Relaxed structures: MoTe2

In a sheet of MoTe2, a fraction x of the Te atoms was replaced by Se. Every composition used one cell of 9 atoms with 6 of these sites, and the atoms and the in-plane lattice relaxed.

A sheet of Mo3Te4Se2, relaxed in PBE (VASP):
9
Lattice="5.2062 -3.0058 0 0 6.0116 0 0 0 16.5214" pbc="T T F"
Te 3.471 -2.004 6.369
Te 0 4.008 6.463
Se 1.735 1.002 6.654
Mo 1.787 -0.972 8.261
Mo 0 1.945 8.261
Mo 3.419 2.034 8.261
Se 3.471 -2.004 9.868
Te 0 4.008 10.059
Te 1.735 1.002 10.153

A sheet of Mo3Te2Se4, relaxed in PBE (VASP):
9
Lattice="5.0865 -2.9367 0 0 5.8734 0 0 0 16.4196" pbc="T T F"
Te 0 3.916 6.32
Se 1.696 0.979 6.546
Se 3.391 -1.958 6.601
Mo 1.696 -0.949 8.21
Mo 0.026 1.943 8.21
Mo 3.365 1.943 8.21
Se 0 3.916 9.818
Se 1.696 0.979 9.874
Te 3.391 -1.958 10.099
